Relaxed structures: ZrAuAl2

Films of ZrAuAl2 were cut with (001), (010) or (100) faces. Each has the bulk's composition, and bare surfaces. Indices refer to the conventional cell of the ordered crystal (Cmcm). The in-plane lattice was held at the bulk's, and all atoms relaxed.

ZrAuAl2 (Cmcm), relaxed in PBEsol:
{"group": "Cmcm", "cell": {"a": 4.09, "b": 10.226, "c": 6.697}, "sites": [["Al", "8f", 0, 0.378, 0.5547], ["Au", "4c", 0, 0.2234, 0.25], ["Zr", "4c", 0, 0.0634, 0.75]]}

The (001) surface of ZrAuAl2 (Cmcm), 13.4 Å film, relaxed in r2SCAN:
16
Lattice="4.1056 0 0 -2.0528 5.1414 0 0 0 25.6611" pbc="T T F"
Al 0 3.854 6.557
Zr 0 0.52 7.742
Au 2.053 2.696 7.743
Al 0 3.764 9.126
Al 2.053 1.186 9.799
Au 0 2.265 11.195
Zr 2.053 4.45 11.16
Al 2.053 1.234 12.442
Al 0 3.907 13.219
Zr 0 0.691 14.501
Au 2.053 2.877 14.466
Al 0 3.955 15.862
Al 2.053 1.378 16.535
Au 0 2.446 17.918
Zr 2.053 4.622 17.919
Al 2.053 1.287 19.104

The (001) surface of ZrAuAl2 (Cmcm), 13.4 Å film, relaxed in PBEsol:
16
Lattice="4.0895 0 0 -2.0447 5.1131 0 0 0 25.6611" pbc="T T F"
Al 0 3.879 6.571
Zr 0 0.524 7.787
Au 2.045 2.689 7.757
Al 0 3.737 9.145
Al 2.045 1.181 9.812
Au 0 2.238 11.201
Zr 2.045 4.419 11.173
Al 2.045 1.233 12.453
Al 0 3.88 13.208
Zr 0 0.694 14.488
Au 2.045 2.875 14.46
Al 0 3.932 15.849
Al 2.045 1.377 16.516
Au 0 2.424 17.905
Zr 2.045 4.589 17.875
Al 2.045 1.235 19.09

The (010) surface of ZrAuAl2 (Cmcm), 15.3 Å film, relaxed in r2SCAN:
24
Lattice="6.7308 0 0 0 4.1056 0 0 0 27.0443" pbc="T T F"
Zr 1.683 0 6.791
Al 3.649 2.053 7.1
Al 6.447 2.053 7.1
Au 5.048 0 7.844
Au 1.683 2.053 8.881
Al 0.308 0 9.658
Al 3.057 0 9.658
Zr 5.048 2.053 10.222
Zr 1.683 2.053 11.717
Al 3.729 0 12.168
Al 6.367 0 12.168
Au 5.048 2.053 13.182
Au 1.683 0 13.863
Al 0.364 2.053 14.876
Al 3.002 2.053 14.876
Zr 5.048 0 15.327
Zr 1.683 0 16.822
Al 3.674 2.053 17.387
Al 6.423 2.053 17.387
Au 5.048 0 18.163
Au 1.683 2.053 19.201
Al 0.284 0 19.945
Al 3.081 0 19.945
Zr 5.048 2.053 20.253

The (010) surface of ZrAuAl2 (Cmcm), 15.3 Å film, relaxed in PBEsol:
24
Lattice="6.697 0 0 0 4.0895 0 0 0 27.0443" pbc="T T F"
Zr 1.674 0 6.864
Al 3.633 2.045 7.115
Al 6.412 2.045 7.115
Au 5.023 0 7.87
Au 1.674 2.045 8.905
Al 0.3 0 9.687
Al 3.049 0 9.687
Zr 5.023 2.045 10.228
Zr 1.674 2.045 11.726
Al 3.702 0 12.186
Al 6.343 0 12.186
Au 5.023 2.045 13.17
Au 1.674 0 13.874
Al 0.354 2.045 14.859
Al 2.995 2.045 14.859
Zr 5.023 0 15.318
Zr 1.674 0 16.817
Al 3.648 2.045 17.357
Al 6.397 2.045 17.357
Au 5.023 0 18.139
Au 1.674 2.045 19.174
Al 0.285 0 19.93
Al 3.064 0 19.93
Zr 5.023 2.045 20.18

The (100) surface of ZrAuAl2 (Cmcm), 10.2 Å film, relaxed in r2SCAN:
40
Lattice="10.2828 0 0 0 6.7308 0 0 0 21.1787" pbc="T T F"
Al 8.841 0.315 6.399
Al 8.841 3.05 6.399
Al 1.442 3.681 6.399
Al 1.442 6.415 6.399
Au 3.045 1.683 6.468
Au 7.238 5.048 6.468
Zr 5.912 1.683 6.619
Zr 4.371 5.048 6.619
Zr 0.617 1.683 8.478
Zr 9.666 5.048 8.478
Al 3.893 0.375 8.573
Au 8.008 1.683 8.581
Al 3.893 2.99 8.573
Al 6.39 3.741 8.573
Au 2.275 5.048 8.581
Al 6.39 6.355 8.573
Al 9.05 0.359 10.589
Au 2.774 1.683 10.589
Zr 5.765 1.683 10.589
Al 9.05 3.006 10.589
Al 1.233 3.725 10.589
Zr 4.518 5.048 10.589
Au 7.508 5.048 10.589
Al 1.233 6.371 10.589
Al 3.893 0.375 12.605
Au 8.008 1.683 12.597
Al 3.893 2.99 12.605
Al 6.39 3.741 12.605
Au 2.275 5.048 12.597
Al 6.39 6.355 12.605
Zr 0.617 1.683 12.701
Zr 9.666 5.048 12.701
Zr 5.912 1.683 14.56
Zr 4.371 5.048 14.56
Au 3.045 1.683 14.711
Au 7.238 5.048 14.711
Al 8.841 0.315 14.78
Al 8.841 3.05 14.78
Al 1.442 3.681 14.78
Al 1.442 6.415 14.78

The (100) surface of ZrAuAl2 (Cmcm), 10.2 Å film, relaxed in PBEsol:
40
Lattice="10.2262 0 0 0 6.697 0 0 0 21.1787" pbc="T T F"
Al 8.803 0.306 6.413
Al 8.803 3.042 6.413
Al 1.424 3.655 6.413
Al 1.424 6.391 6.413
Au 3.041 1.674 6.478
Au 7.185 5.023 6.478
Zr 5.879 1.674 6.636
Zr 4.347 5.023 6.636
Zr 0.623 1.674 8.489
Zr 9.603 5.023 8.489
Al 3.868 0.367 8.581
Au 7.978 1.674 8.583
Al 3.868 2.981 8.581
Al 6.359 3.716 8.581
Au 2.248 5.023 8.583
Al 6.359 6.33 8.581
Al 8.998 0.352 10.589
Au 2.775 1.674 10.589
Zr 5.739 1.674 10.589
Al 8.998 2.996 10.589
Al 1.228 3.701 10.589
Zr 4.488 5.023 10.589
Au 7.452 5.023 10.589
Al 1.228 6.345 10.589
Al 3.868 0.367 12.597
Au 7.978 1.674 12.596
Al 3.868 2.981 12.597
Al 6.359 3.716 12.597
Au 2.248 5.023 12.596
Al 6.359 6.33 12.597
Zr 0.623 1.674 12.689
Zr 9.603 5.023 12.689
Zr 5.879 1.674 14.543
Zr 4.347 5.023 14.543
Au 3.041 1.674 14.701
Au 7.185 5.023 14.701
Al 8.803 0.306 14.765
Al 8.803 3.042 14.765
Al 1.424 3.655 14.765
Al 1.424 6.391 14.765
